Orthorhombic Fe2Pd3Pt3 from first principles

This crystal was modelled from FePd3 (Pm-3m) by replacing 50% of the Pd by Pt in an ordered pattern.

Structure relaxed by PBEsol in the program VASP. Also run on that structure: the hybrid HSE06 (our DFT code).

Computing times, on virtual CPUs of a shared AMD EPYC server
Method | k-points | One run
PBEsol (VASP) | 10×10×10 | not given
r2SCAN (our DFT code) | 10×10×10 | 86 s on 2 CPUs
HSE06 (our DFT code) | 8×8×8 | 77 s on 16 CPUs
PBEsol+DMFT (w2dynamics) | 8×8×8 | not given
One run is the wall time to compute the 8-atom cell from scratch, at fixed geometry with those k-points, plus any analysis of its bands, orbitals and charges, which differs between methods. DMFT's k-points and times are for primitive cells, which can have fewer atoms, and one run covers its bands and all the iterations of its loop.

The anisotropy is the energy with the spins across an axis, as a mean over such directions, less that with them along it. Here that axis is the orthorhombic axis of 7.70 Å. It is the spin-orbit part alone, with no dipolar or shape energy, for a perfectly ordered crystal at 0 K, from the magnetic force theorem on a finer k-mesh than the one listed (in the first method, 16×16×16). In tests on 17 metals, PBEsol gave the measured sign for 16, but came within a factor of two for only 10. HSE06 tends to make a metal's bands too wide and its moments too large, so a GGA is often nearer to measurement. Bulk Fe2Pd3Pt3 was computed with parallel spins. At its relaxed geometry under PBEsol, the lower of two antiparallel starts ends about 20 meV per magnetic atom lower, so the moment, gap and stability given are not the ground state's. The k-mesh alone can make changes of about 3% in the density of states, so its trend here is hardly resolved.

The crystal is orthorhombic (Fmmm). Its primitive cell in fractional coordinates:
a, b, c = 5.428, 5.42, 5.42 Å; α, β, γ = 90.22°, 60.17°, 60.17°
Fe 0 0 0
Fe 0 0.5 0.5
Pt 0 0.5 0
Pt 0 0 0.5
Pt 0.5 0.5 0.5
Pd 0.5 0 0
Pd 0.5 0 0.5
Pd 0.5 0.5 0

Property | Method and value
Formation energy (eV/atom) | PBEsol gives −0.139
Spin moment per atom (μB) | PBEsol gives 1.07, HSE06 gives 1.23
Volume per atom (Å³) | PBEsol gives 14.14
Magnetocrystalline anisotropy (positive for an easy axis), in meV/atom | PBEsol gives −0.174

It has no band gap in PBEsol, and the states at the Fermi level are mainly Fe d, Pd d and Pt d. It has none in HSE06 either. r2SCAN in our DFT code disagrees on the magnetocrystalline anisotropy (positive for an easy axis), giving 0.032 meV/atom. GAM in the program VASP disagrees on the magnetocrystalline anisotropy (positive for an easy axis), giving 0.016 meV/atom. Dynamical mean-field theory (PBEsol+DMFT in w2dynamics; U = 6.6 eV and J = 0.82 eV on Fe d; U = 5.1 eV and J = 0.7 eV on Pd d) describes the paramagnet at 600 K. Such results depend on U and J. The paramagnet is a bad metal, in which d electrons of Fe scatter too strongly to form quasiparticles, so it has no mass enhancement. It has unscreened d moments of up to 2.9 μB.

At 0 K, PBEsol in our DFT code finds no imaginary vibration at the zone centre. Its PBEsol energy of mixing from FePd3 and FePt3 in the Pm-3m structure is −11 meV/atom.